Relaxed structures: Ag2ZnSnS4

In Ag2ZnSnS4, every Ag atom was replaced by Na or Au. Each began in the structure of Ag2ZnSnS4, and the atoms and the lattice relaxed within its symmetry.

Ag2ZnSnS4 (I-42m), relaxed in optB88-vdW (VASP):
{"group": "I-42m", "cell": {"a": 5.53, "c": 12.215}, "sites": [["Ag", "4d", 0, 0.5, 0.25], ["S", "8i", 0.2435, 0.2435, 0.116], ["Sn", "2b", 0, 0, 0.5], ["Zn", "2a", 0, 0, 0]]}

Ag2ZnSnS4 (I-42m), relaxed in vdW-DF3-opt2 (Quantum ESPRESSO):
{"group": "I-42m", "cell": {"a": 5.493, "c": 12.094}, "sites": [["Ag", "4d", 0, 0.5, 0.25], ["S", "8i", 0.2426, 0.2426, 0.1166], ["Sn", "2b", 0, 0, 0.5], ["Zn", "2a", 0, 0, 0]]}

Ag2ZnSnS4 (I-42m), relaxed in N12-SX (VASP):
{"group": "I-42m", "cell": {"a": 5.511, "c": 12.109}, "sites": [["Ag", "4d", 0, 0.5, 0.25], ["S", "8i", 0.2459, 0.2459, 0.1143], ["Sn", "2b", 0, 0, 0.5], ["Zn", "2a", 0, 0, 0]]}

Ag2ZnSnS4 (I-42m), relaxed in PBEsol+D3(BJ) (SIESTA):
{"group": "I-42m", "cell": {"a": 5.392, "c": 11.957}, "sites": [["Ag", "4d", 0, 0.5, 0.25], ["S", "8i", 0.24, 0.24, 0.1183], ["Sn", "2b", 0, 0, 0.5], ["Zn", "2a", 0, 0, 0]]}

Na2ZnSnS4 (I-42m), relaxed in optB88-vdW (VASP):
{"group": "I-42m", "cell": {"a": 5.504, "c": 13.224}, "sites": [["Na", "4d", 0, 0.5, 0.25], ["S", "8i", 0.2454, 0.2454, 0.1075], ["Sn", "2b", 0, 0, 0.5], ["Zn", "2a", 0, 0, 0]]}

Na2ZnSnS4 (I-42m), relaxed in vdW-DF3-opt2 (Quantum ESPRESSO):
{"group": "I-42m", "cell": {"a": 5.474, "c": 13.254}, "sites": [["Na", "4d", 0, 0.5, 0.25], ["S", "8i", 0.2446, 0.2446, 0.1068], ["Sn", "2b", 0, 0, 0.5], ["Zn", "2a", 0, 0, 0]]}

Na2ZnSnS4 (I-42m), relaxed in N12-SX (VASP):
{"group": "I-42m", "cell": {"a": 5.488, "c": 13.14}, "sites": [["Na", "4d", 0, 0.5, 0.25], ["S", "8i", 0.2471, 0.2471, 0.1057], ["Sn", "2b", 0, 0, 0.5], ["Zn", "2a", 0, 0, 0]]}

Na2ZnSnS4 (I-42m), relaxed in PBEsol+D3(BJ) (SIESTA):
{"group": "I-42m", "cell": {"a": 5.37, "c": 13.165}, "sites": [["Na", "4d", 0, 0.5, 0.25], ["S", "8i", 0.2419, 0.2419, 0.1081], ["Sn", "2b", 0, 0, 0.5], ["Zn", "2a", 0, 0, 0]]}

Au2ZnSnS4 (I-42m), unstable to distortion according to a learned potential, relaxed in optB88-vdW (VASP):
{"group": "I-42m", "cell": {"a": 5.589, "c": 11.902}, "sites": [["Au", "4d", 0, 0.5, 0.25], ["S", "8i", 0.242, 0.242, 0.119], ["Sn", "2b", 0, 0, 0.5], ["Zn", "2a", 0, 0, 0]]}

Au2ZnSnS4 (I-42m), unstable to distortion according to a learned potential, relaxed in vdW-DF3-opt2 (Quantum ESPRESSO):
{"group": "I-42m", "cell": {"a": 5.56, "c": 11.775}, "sites": [["Au", "4d", 0, 0.5, 0.25], ["S", "8i", 0.2413, 0.2413, 0.1197], ["Sn", "2b", 0, 0, 0.5], ["Zn", "2a", 0, 0, 0]]}

Au2ZnSnS4 (I-42m), unstable to distortion according to a learned potential, relaxed in HSE06 (our DFT code):
{"group": "I-42m", "cell": {"a": 5.551, "c": 11.806}, "sites": [["Au", "4d", 0, 0.5, 0.25], ["S", "8i", 0.2461, 0.2461, 0.1171], ["Sn", "2b", 0, 0, 0.5], ["Zn", "2a", 0, 0, 0]]}

Au2ZnSnS4 (I-42m), unstable to distortion according to a learned potential, relaxed in N12-SX (VASP):
{"group": "I-42m", "cell": {"a": 5.551, "c": 11.711}, "sites": [["Au", "4d", 0, 0.5, 0.25], ["S", "8i", 0.2453, 0.2453, 0.1175], ["Sn", "2b", 0, 0, 0.5], ["Zn", "2a", 0, 0, 0]]}

Au2ZnSnS4 (I-42m), unstable to distortion according to a learned potential, relaxed in PBEsol+D3(BJ) (SIESTA):
{"group": "I-42m", "cell": {"a": 5.426, "c": 11.778}, "sites": [["Au", "4d", 0, 0.5, 0.25], ["S", "8i", 0.2385, 0.2385, 0.12], ["Sn", "2b", 0, 0, 0.5], ["Zn", "2a", 0, 0, 0]]}

Au2ZnSnS4 (I-42m), held on the lattice of Ag2ZnSnS4, relaxed in optB88-vdW (VASP):
{"group": "I-42m", "cell": {"a": 5.53, "c": 12.215}, "sites": [["Au", "4d", 0, 0.5, 0.25], ["S", "8i", 0.2419, 0.2419, 0.1185], ["Sn", "2b", 0, 0, 0.5], ["Zn", "2a", 0, 0, 0]]}

Au2ZnSnS4 (I-42m), held on the lattice of Ag2ZnSnS4, relaxed in vdW-DF3-opt2 (Quantum ESPRESSO):
{"group": "I-42m", "cell": {"a": 5.493, "c": 12.097}, "sites": [["Au", "4d", 0, 0.5, 0.25], ["S", "8i", 0.2411, 0.2411, 0.1192], ["Sn", "2b", 0, 0, 0.5], ["Zn", "2a", 0, 0, 0]]}

Au2ZnSnS4 (I-42m), held on the lattice of Ag2ZnSnS4, relaxed in HSE06 (our DFT code):
{"group": "I-42m", "cell": {"a": 5.515, "c": 12.219}, "sites": [["Au", "4d", 0, 0.5, 0.25], ["S", "8i", 0.2463, 0.2463, 0.1162], ["Sn", "2b", 0, 0, 0.5], ["Zn", "2a", 0, 0, 0]]}

Au2ZnSnS4 (I-42m), held on the lattice of Ag2ZnSnS4, relaxed in N12-SX (VASP):
{"group": "I-42m", "cell": {"a": 5.511, "c": 12.107}, "sites": [["Au", "4d", 0, 0.5, 0.25], ["S", "8i", 0.2455, 0.2455, 0.1167], ["Sn", "2b", 0, 0, 0.5], ["Zn", "2a", 0, 0, 0]]}

Au2ZnSnS4 (I-42m), held on the lattice of Ag2ZnSnS4, relaxed in PBEsol+D3(BJ) (SIESTA):
{"group": "I-42m", "cell": {"a": 5.392, "c": 11.958}, "sites": [["Au", "4d", 0, 0.5, 0.25], ["S", "8i", 0.2385, 0.2385, 0.1198], ["Sn", "2b", 0, 0, 0.5], ["Zn", "2a", 0, 0, 0]]}
